Orthorhombic Hf3Co2Pt2Si5 from first principles

Hf3Co2Pt2Si5 was derived from Hf3Co2Ni2Si5 (Pmm2; itself made from CoSi2 by substitution) by replacing Ni by Pt.

Method
Structure relaxed by r2SCAN in the program VASP. Also run on that structure: the hybrid HSE06 (VASP). Relaxed separately: PBEsol (VASP) and the machine-learned potential MACE-MPA-0.

Computing times, on virtual CPUs of a shared Intel Xeon server
Method | k-points | One run
r2SCAN (VASP) | 9×4×6 | not given
r2SCAN (GPAW) | 9×4×6 | 5.2 min on 8 CPUs
PBEsol (VASP) | 9×4×6 | not given
HSE06 (VASP) | 8×4×6 | not given
MACE-MPA-0 | n/a | under 1 s on 1 CPU
One run is the wall time to compute the 12-atom cell from scratch, at fixed geometry with those k-points, plus any analysis of its bands, orbitals and charges, which differs between methods. HSE06 (VASP) takes its exact exchange from every second k-point along each axis.

The properties listed below are for a state with no moment on Co. HSE06 tends to make a metal's bands too wide and its moments too large, so a GGA is often nearer to measurement. The density of states is a broadened average over interpolated bands, and can be 20% or more from the value at the Fermi level itself.

Structure
The crystal is orthorhombic (Pmm2). Its primitive cell in POSCAR format:
Hf3Co2Pt2Si5
1.0
4.0578 0 0
0 8.1525 0
0 0 5.9688
Si Co Pt Hf
5 2 2 3
Direct
0 0.7462 0.2283
0 0.2538 0.2283
0.5 0.5 0.7975
0.5 0 0.7656
0.5 0.5 0.225
0 0 0.9978
0 0.5 0.0229
0.5 0.7286 0.4845
0.5 0.2714 0.4845
0 0.2509 0.7641
0 0.7491 0.7641
0.5 0 0.2375

Properties
Property | Method and value
Formation energy (eV/atom) | r2SCAN gives −0.721, PBEsol gives −0.755, MACE-MPA-0 gives −0.724
Volume per atom (Å³) | r2SCAN gives 16.45, PBEsol gives 16.27, MACE-MPA-0 gives 16.73
Bulk modulus (GPa) | MACE-MPA-0 gives 177
Density of states within 0.4 eV of E_F (states/eV per atom) | r2SCAN gives 0.45, HSE06 gives 0.33, PBEsol gives 0.50

It has no band gap in r2SCAN. It has none in HSE06 either.

Stability
At 0 K, MACE-MPA-0 finds no imaginary vibration in a supercell of 48 atoms.